Relaxed structures: SiC

In SiC, one Si atom in 20 (site 4 of 5) was replaced by Co, Zn or Te. All runs used one cell of 40 atoms, in which the atoms and the lattice relaxed.

SiC (P3m1), relaxed in HSE03 (our DFT code):
{"group": "P3m1", "cell": {"a": 3.075, "c": 12.575}, "sites": [["C", "1a", 0, 0, 0.15], ["C", "1a", 0, 0, 0.5508], ["C", "1b", "1/3", "2/3", 0.3504], ["C", "1b", "1/3", "2/3", 0.7504], ["C", "1c", "2/3", "1/3", 0.9502], ["Si", "1a", 0, 0, 0.4004], ["Si", "1a", 0, 0, 0.9999], ["Si", "1b", "1/3", "2/3", 0.2001], ["Si", "1b", "1/3", "2/3", 0.6004], ["Si", "1c", "2/3", "1/3", 0.8002]]}

Co substituting for Si (site 4 of 5) in SiC (P3m1), 1 in 20, spin-polarized, relaxed in r2SCAN (our DFT code):
{"group": "P3m1", "cell": {"a": 6.164, "c": 12.595}, "sites": [["C", "1a", 0, 0, 0.3509], ["C", "1a", 0, 0, 0.7519], ["C", "1b", "1/3", "2/3", 0.1494], ["C", "1b", "1/3", "2/3", 0.551], ["C", "1c", "2/3", "1/3", 0.9503], ["C", "3d", 0.0002, 0.5001, 0.7511], ["C", "3d", 0.0007, 0.5004, 0.35], ["C", "3d", 0.1665, 0.333, 0.9502], ["C", "3d", 0.3333, 0.1666, 0.1498], ["C", "3d", 0.3424, 0.1712, 0.5504], ["Co", "1a", 0, 0, 0.5985], ["Si", "1a", 0, 0, 0.2], ["Si", "1b", "1/3", "2/3", 0.4006], ["Si", "1b", "1/3", "2/3", 0.9994], ["Si", "1c", "2/3", "1/3", 0.8004], ["Si", "3d", 0.0003, 0.5001, 0.1997], ["Si", "3d", 0.0022, 0.5011, 0.6019], ["Si", "3d", 0.167, 0.3339, 0.7996], ["Si", "3d", 0.3333, 0.1666, 0.9998], ["Si", "3d", 0.3343, 0.1671, 0.4003]]}

Co substituting for Si (site 4 of 5) in SiC (P3m1), 1 in 20, spin-polarized, relaxed in PBEsol (our DFT code) (doubtful):
{"group": "P3m1", "cell": {"a": 6.163, "c": 12.577}, "sites": [["C", "1a", 0, 0, 0.3507], ["C", "1a", 0, 0, 0.7489], ["C", "1b", "1/3", "2/3", 0.1495], ["C", "1b", "1/3", "2/3", 0.551], ["C", "1c", "2/3", "1/3", 0.9503], ["C", "3d", 0.0001, 0.5, 0.7512], ["C", "3d", 0.0005, 0.5003, 0.3505], ["C", "3d", 0.1663, 0.3325, 0.9499], ["C", "3d", 0.3333, 0.1667, 0.1499], ["C", "3d", 0.3383, 0.1691, 0.5515], ["Co", "1a", 0, 0, 0.5968], ["Si", "1a", 0, 0, 0.1999], ["Si", "1b", "1/3", "2/3", 0.4009], ["Si", "1b", "1/3", "2/3", 0.999], ["Si", "1c", "2/3", "1/3", 0.8003], ["Si", "3d", 0.0001, 0.5001, 0.1999], ["Si", "3d", 0.0028, 0.5014, 0.6022], ["Si", "3d", 0.1666, 0.3333, 0.799], ["Si", "3d", 0.3333, 0.1666, 0.9997], ["Si", "3d", 0.3336, 0.1668, 0.4007]]}

Co substituting for Si (site 4 of 5) in SiC (P3m1), 1 in 20, spin-polarized, relaxed in r2SCAN+rVV10 (our DFT code):
{"group": "P3m1", "cell": {"a": 6.158, "c": 12.582}, "sites": [["C", "1a", 0, 0, 0.3509], ["C", "1a", 0, 0, 0.7517], ["C", "1b", "1/3", "2/3", 0.1494], ["C", "1b", "1/3", "2/3", 0.551], ["C", "1c", "2/3", "1/3", 0.9503], ["C", "3d", 0.0002, 0.5001, 0.7511], ["C", "3d", 0.0007, 0.5004, 0.35], ["C", "3d", 0.1665, 0.333, 0.9501], ["C", "3d", 0.3333, 0.1666, 0.1498], ["C", "3d", 0.3423, 0.1711, 0.5505], ["Co", "1a", 0, 0, 0.5984], ["Si", "1a", 0, 0, 0.2], ["Si", "1b", "1/3", "2/3", 0.4006], ["Si", "1b", "1/3", "2/3", 0.9994], ["Si", "1c", "2/3", "1/3", 0.8004], ["Si", "3d", 0.0003, 0.5001, 0.1997], ["Si", "3d", 0.0022, 0.5011, 0.6019], ["Si", "3d", 0.1669, 0.3339, 0.7996], ["Si", "3d", 0.3333, 0.1666, 0.9998], ["Si", "3d", 0.3343, 0.1671, 0.4004]]}

Co substituting for Si (site 4 of 5) in SiC (P3m1), 1 in 20, spin-polarized, relaxed in HSE03 (our DFT code):
{"group": "P3m1", "cell": {"a": 6.161, "c": 12.592}, "sites": [["C", "1a", 0, 0, 0.3512], ["C", "1a", 0, 0, 0.754], ["C", "1b", "1/3", "2/3", 0.1494], ["C", "1b", "1/3", "2/3", 0.5509], ["C", "1c", "2/3", "1/3", 0.9504], ["C", "3d", 0.0002, 0.5001, 0.7512], ["C", "3d", 0.001, 0.5005, 0.3496], ["C", "3d", 0.1667, 0.3333, 0.9505], ["C", "3d", 0.3332, 0.1666, 0.1499], ["C", "3d", 0.3471, 0.1735, 0.5495], ["Co", "1a", 0, 0, 0.598], ["Si", "1a", 0, 0, 0.2001], ["Si", "1b", "1/3", "2/3", 0.4003], ["Si", "1b", "1/3", "2/3", 0.9998], ["Si", "1c", "2/3", "1/3", 0.8005], ["Si", "3d", 0.0005, 0.5002, 0.1995], ["Si", "3d", 0.0022, 0.5011, 0.602], ["Si", "3d", 0.1671, 0.3341, 0.8001], ["Si", "3d", 0.3332, 0.1666, 0.9999], ["Si", "3d", 0.3353, 0.1676, 0.3999]]}

Co substituting for Si (site 4 of 5) in SiC (P3m1), 1 in 20, spin-polarized, relaxed in HSE06 (our DFT code):
{"group": "P3m1", "cell": {"a": 6.158, "c": 12.587}, "sites": [["C", "1a", 0, 0, 0.3513], ["C", "1a", 0, 0, 0.754], ["C", "1b", "1/3", "2/3", 0.1494], ["C", "1b", "1/3", "2/3", 0.5509], ["C", "1c", "2/3", "1/3", 0.9504], ["C", "3d", 0.0002, 0.5001, 0.7512], ["C", "3d", 0.001, 0.5005, 0.3495], ["C", "3d", 0.1667, 0.3333, 0.9505], ["C", "3d", 0.3332, 0.1666, 0.1499], ["C", "3d", 0.3473, 0.1737, 0.5495], ["Co", "1a", 0, 0, 0.5979], ["Si", "1a", 0, 0, 0.2001], ["Si", "1b", "1/3", "2/3", 0.4003], ["Si", "1b", "1/3", "2/3", 0.9998], ["Si", "1c", "2/3", "1/3", 0.8005], ["Si", "3d", 0.0005, 0.5002, 0.1995], ["Si", "3d", 0.0022, 0.5011, 0.602], ["Si", "3d", 0.1671, 0.3341, 0.8001], ["Si", "3d", 0.3332, 0.1666, 0.9999], ["Si", "3d", 0.3354, 0.1677, 0.3998]]}

Zn substituting for Si (site 4 of 5) in SiC (P3m1), 1 in 20, spin-polarized, relaxed in r2SCAN (our DFT code):
{"group": "P3m1", "cell": {"a": 6.164, "c": 12.697}, "sites": [["C", "1a", 0, 0, 0.3503], ["C", "1a", 0, 0, 0.7629], ["C", "1b", "1/3", "2/3", 0.1497], ["C", "1b", "1/3", "2/3", 0.5496], ["C", "1c", "2/3", "1/3", 0.95], ["C", "3d", 0.0006, 0.5003, 0.7511], ["C", "3d", 0.0014, 0.5007, 0.3477], ["C", "3d", 0.1678, 0.3357, 0.952], ["C", "3d", 0.3335, 0.1667, 0.1494], ["C", "3d", 0.3578, 0.1789, 0.5451], ["Si", "1a", 0, 0, 0.1993], ["Si", "1b", "1/3", "2/3", 0.0013], ["Si", "1b", "1/3", "2/3", 0.3988], ["Si", "1c", "2/3", "1/3", 0.8004], ["Si", "3d", 0.0008, 0.5004, 0.1987], ["Si", "3d", 0.0032, 0.5016, 0.6024], ["Si", "3d", 0.1661, 0.3323, 0.8026], ["Si", "3d", 0.3331, 0.1666, 0], ["Si", "3d", 0.3368, 0.1684, 0.3981], ["Zn", "1a", 0, 0, 0.6074]]}

Zn substituting for Si (site 4 of 5) in SiC (P3m1), 1 in 20, spin-polarized, relaxed in PBEsol (our DFT code):
{"group": "P3m1", "cell": {"a": 6.166, "c": 12.679}, "sites": [["C", "1a", 0, 0, 0.35], ["C", "1a", 0, 0, 0.7629], ["C", "1b", "1/3", "2/3", 0.1498], ["C", "1b", "1/3", "2/3", 0.5497], ["C", "1c", "2/3", "1/3", 0.9499], ["C", "3d", 0.0005, 0.5003, 0.7509], ["C", "3d", 0.0014, 0.5007, 0.3481], ["C", "3d", 0.1677, 0.3354, 0.9519], ["C", "3d", 0.3335, 0.1667, 0.1494], ["C", "3d", 0.3549, 0.1775, 0.5459], ["Si", "1a", 0, 0, 0.1995], ["Si", "1b", "1/3", "2/3", 0.0011], ["Si", "1b", "1/3", "2/3", 0.3991], ["Si", "1c", "2/3", "1/3", 0.8002], ["Si", "3d", 0.0005, 0.5003, 0.1989], ["Si", "3d", 0.0024, 0.5012, 0.6018], ["Si", "3d", 0.1666, 0.3332, 0.802], ["Si", "3d", 0.3333, 0.1667, 0.9999], ["Si", "3d", 0.3361, 0.1681, 0.3987], ["Zn", "1a", 0, 0, 0.6059]]}

Zn substituting for Si (site 4 of 5) in SiC (P3m1), 1 in 20, spin-polarized, relaxed in r2SCAN+rVV10 (our DFT code):
{"group": "P3m1", "cell": {"a": 6.158, "c": 12.684}, "sites": [["C", "1a", 0, 0, 0.3502], ["C", "1a", 0, 0, 0.7628], ["C", "1b", "1/3", "2/3", 0.1497], ["C", "1b", "1/3", "2/3", 0.5496], ["C", "1c", "2/3", "1/3", 0.95], ["C", "3d", 0.0006, 0.5003, 0.7511], ["C", "3d", 0.0014, 0.5007, 0.3477], ["C", "3d", 0.1678, 0.3356, 0.952], ["C", "3d", 0.3335, 0.1667, 0.1494], ["C", "3d", 0.3574, 0.1787, 0.5452], ["Si", "1a", 0, 0, 0.1993], ["Si", "1b", "1/3", "2/3", 0.0013], ["Si", "1b", "1/3", "2/3", 0.3988], ["Si", "1c", "2/3", "1/3", 0.8004], ["Si", "3d", 0.0007, 0.5004, 0.1987], ["Si", "3d", 0.0032, 0.5016, 0.6024], ["Si", "3d", 0.1662, 0.3324, 0.8026], ["Si", "3d", 0.3331, 0.1666, 0], ["Si", "3d", 0.3367, 0.1683, 0.3981], ["Zn", "1a", 0, 0, 0.6073]]}

Zn substituting for Si (site 4 of 5) in SiC (P3m1), 1 in 20, spin-polarized, relaxed in HSE06 (VASP):
{"group": "P3m1", "cell": {"a": 6.151, "c": 12.682}, "sites": [["C", "1a", 0, 0, 0.3502], ["C", "1a", 0, 0, 0.7638], ["C", "1b", "1/3", "2/3", 0.1497], ["C", "1b", "1/3", "2/3", 0.5495], ["C", "1c", "2/3", "1/3", 0.95], ["C", "3d", 0.0008, 0.5004, 0.7512], ["C", "3d", 0.0016, 0.5008, 0.3474], ["C", "3d", 0.168, 0.336, 0.9523], ["C", "3d", 0.3335, 0.1667, 0.1494], ["C", "3d", 0.361, 0.1805, 0.5443], ["Si", "1a", 0, 0, 0.1992], ["Si", "1b", "1/3", "2/3", 0.0017], ["Si", "1b", "1/3", "2/3", 0.3985], ["Si", "1c", "2/3", "1/3", 0.8005], ["Si", "3d", 0.0009, 0.5004, 0.1986], ["Si", "3d", 0.0041, 0.502, 0.6027], ["Si", "3d", 0.1661, 0.3321, 0.8031], ["Si", "3d", 0.3331, 0.1665, 0], ["Si", "3d", 0.3372, 0.1686, 0.3974], ["Zn", "1a", 0, 0, 0.6086]]}

Te substituting for Si (site 4 of 5) in SiC (P3m1), 1 in 20, relaxed in r2SCAN (our DFT code):
{"group": "P3m1", "cell": {"a": 6.212, "c": 12.721}, "sites": [["C", "1a", 0, 0, 0.3515], ["C", "1a", 0, 0, 0.7722], ["C", "1b", "1/3", "2/3", 0.1501], ["C", "1b", "1/3", "2/3", 0.5486], ["C", "1c", "2/3", "1/3", 0.9505], ["C", "3d", 0.0018, 0.5009, 0.3469], ["C", "3d", 0.1682, 0.3364, 0.953], ["C", "3d", 0.3332, 0.1666, 0.1497], ["C", "3d", 0.3689, 0.1845, 0.5435], ["C", "3d", 0.5002, 0.0005, 0.7505], ["Si", "1a", 0, 0, 0.199], ["Si", "1b", "1/3", "2/3", 0.0024], ["Si", "1b", "1/3", "2/3", 0.3975], ["Si", "1c", "2/3", "1/3", 0.8013], ["Si", "3d", 0.0007, 0.5004, 0.1978], ["Si", "3d", 0.0025, 0.5012, 0.6011], ["Si", "3d", 0.1707, 0.3413, 0.8057], ["Si", "3d", 0.3332, 0.1666, 0.0003], ["Si", "3d", 0.34, 0.17, 0.3952], ["Te", "1a", 0, 0, 0.6062]]}

Te substituting for Si (site 4 of 5) in SiC (P3m1), 1 in 20, relaxed in PBEsol (our DFT code):
{"group": "P3m1", "cell": {"a": 6.21, "c": 12.707}, "sites": [["C", "1a", 0, 0, 0.3517], ["C", "1a", 0, 0, 0.7715], ["C", "1b", "1/3", "2/3", 0.1501], ["C", "1b", "1/3", "2/3", 0.5486], ["C", "1c", "2/3", "1/3", 0.9507], ["C", "3d", 0.0021, 0.501, 0.3469], ["C", "3d", 0.1681, 0.3361, 0.953], ["C", "3d", 0.3331, 0.1665, 0.1498], ["C", "3d", 0.3691, 0.1846, 0.5437], ["C", "3d", 0.5003, 0.0006, 0.7506], ["Si", "1a", 0, 0, 0.1993], ["Si", "1b", "1/3", "2/3", 0.0023], ["Si", "1b", "1/3", "2/3", 0.3975], ["Si", "1c", "2/3", "1/3", 0.8014], ["Si", "3d", 0.0008, 0.5004, 0.1977], ["Si", "3d", 0.0032, 0.5016, 0.6015], ["Si", "3d", 0.1707, 0.3415, 0.8055], ["Si", "3d", 0.3332, 0.1666, 0.0002], ["Si", "3d", 0.3401, 0.17, 0.3951], ["Te", "1a", 0, 0, 0.6055]]}

Te substituting for Si (site 4 of 5) in SiC (P3m1), 1 in 20, relaxed in r2SCAN+rVV10 (our DFT code):
{"group": "P3m1", "cell": {"a": 6.205, "c": 12.706}, "sites": [["C", "1a", 0, 0, 0.3515], ["C", "1a", 0, 0, 0.7721], ["C", "1b", "1/3", "2/3", 0.1501], ["C", "1b", "1/3", "2/3", 0.5486], ["C", "1c", "2/3", "1/3", 0.9505], ["C", "3d", 0.0019, 0.5009, 0.3469], ["C", "3d", 0.1682, 0.3363, 0.953], ["C", "3d", 0.3331, 0.1666, 0.1497], ["C", "3d", 0.3688, 0.1844, 0.5436], ["C", "3d", 0.5003, 0.0005, 0.7505], ["Si", "1a", 0, 0, 0.1991], ["Si", "1b", "1/3", "2/3", 0.0024], ["Si", "1b", "1/3", "2/3", 0.3975], ["Si", "1c", "2/3", "1/3", 0.8013], ["Si", "3d", 0.0008, 0.5004, 0.1978], ["Si", "3d", 0.0027, 0.5014, 0.6012], ["Si", "3d", 0.1707, 0.3413, 0.8056], ["Si", "3d", 0.3333, 0.1666, 0.0003], ["Si", "3d", 0.34, 0.17, 0.3952], ["Te", "1a", 0, 0, 0.6061]]}

Te substituting for Si (site 4 of 5) in SiC (P3m1), 1 in 20, relaxed in HSE06 (VASP):
{"group": "P3m1", "cell": {"a": 6.195, "c": 12.675}, "sites": [["C", "1a", 0, 0, 0.3519], ["C", "1a", 0, 0, 0.7704], ["C", "1b", "1/3", "2/3", 0.15], ["C", "1b", "1/3", "2/3", 0.5487], ["C", "1c", "2/3", "1/3", 0.9506], ["C", "3d", 0.0019, 0.501, 0.3472], ["C", "3d", 0.168, 0.336, 0.9528], ["C", "3d", 0.3331, 0.1666, 0.1498], ["C", "3d", 0.3674, 0.1837, 0.5441], ["C", "3d", 0.5003, 0.0006, 0.7506], ["Si", "1a", 0, 0, 0.1992], ["Si", "1b", "1/3", "2/3", 0.002], ["Si", "1b", "1/3", "2/3", 0.3975], ["Si", "1c", "2/3", "1/3", 0.8013], ["Si", "3d", 0.0008, 0.5004, 0.1978], ["Si", "3d", 0.0028, 0.5014, 0.6014], ["Si", "3d", 0.1707, 0.3414, 0.8053], ["Si", "3d", 0.3331, 0.1665, 0.0003], ["Si", "3d", 0.3402, 0.1701, 0.3954], ["Te", "1a", 0, 0, 0.6053]]}
